Crystal record: Al6P3As2Sb (P3m1)

Al6P3As2Sb was derived from Ga6P3As2Sb (P3m1; itself made from GaAs by substitution) by replacing Ga by Al.

PBE: plane-wave DFT (Quantum ESPRESSO), gave the structure
PBE0: hybrid DFT (VASP), at the PBE geometry
PET-OMAD-S: machine-learned potential, relaxed for itself

Computing times, on virtual CPUs of a shared server
Method | k-points | One run
PBE (Quantum ESPRESSO) | 7×7×1 | 3.9 min on 4 CPUs
rSCAN (GPAW) | 7×7×1 | not given
PBE0 (VASP) | 4×4×1 | not given
PET-OMAD-S | n/a | under 1 s on 1 CPU
One run is the wall time to compute the 12-atom cell from scratch, at fixed geometry with those k-points, plus any analysis of its bands, orbitals and charges, which differs between methods.

The formation energy's elemental references include orthorhombic P.

The crystal is trigonal (P3m1). Its primitive cell in extended XYZ format, in Å:
12
Lattice="2.0085 -3.4788 0 2.0085 3.4788 0 0 0 19.8652" pbc="T T T"
P 2.008 1.16 5.978
P 2.008 1.16 12.449
P 2.008 -1.16 15.592
Al 2.008 -1.16 6.71
Al 2.008 1.16 3.589
Al 2.008 -1.16 13.193
Al 2.008 1.16 10.054
Al 2.008 -1.16 19.664
Al 2.008 1.16 16.33
As 2.008 -1.16 9.2
As 2.008 1.16 18.821
Sb 2.008 -1.16 2.47

Property | Method and value
Band gap (eV) | PBE gives 0.41, PBE0 gives 1.77
Formation energy (eV/atom) | PBE gives −0.461, PET-OMAD-S gives −0.411
Volume per atom (Å³) | PBE gives 23.13, PET-OMAD-S gives 22.52
Bulk modulus (GPa) | PET-OMAD-S gives 71
Harmonic-mean hole mass (m_e) | PBE gives 0.28

In PBE the gap is direct; the valence edge is mainly Sb p; the conduction edge is mainly Al s, Al p and P s. rSCAN in the program GPAW disagrees on the formation energy, giving −0.599 eV/atom.

At 0 K, PET-OMAD-S finds no imaginary vibration in a supercell of 48 atoms.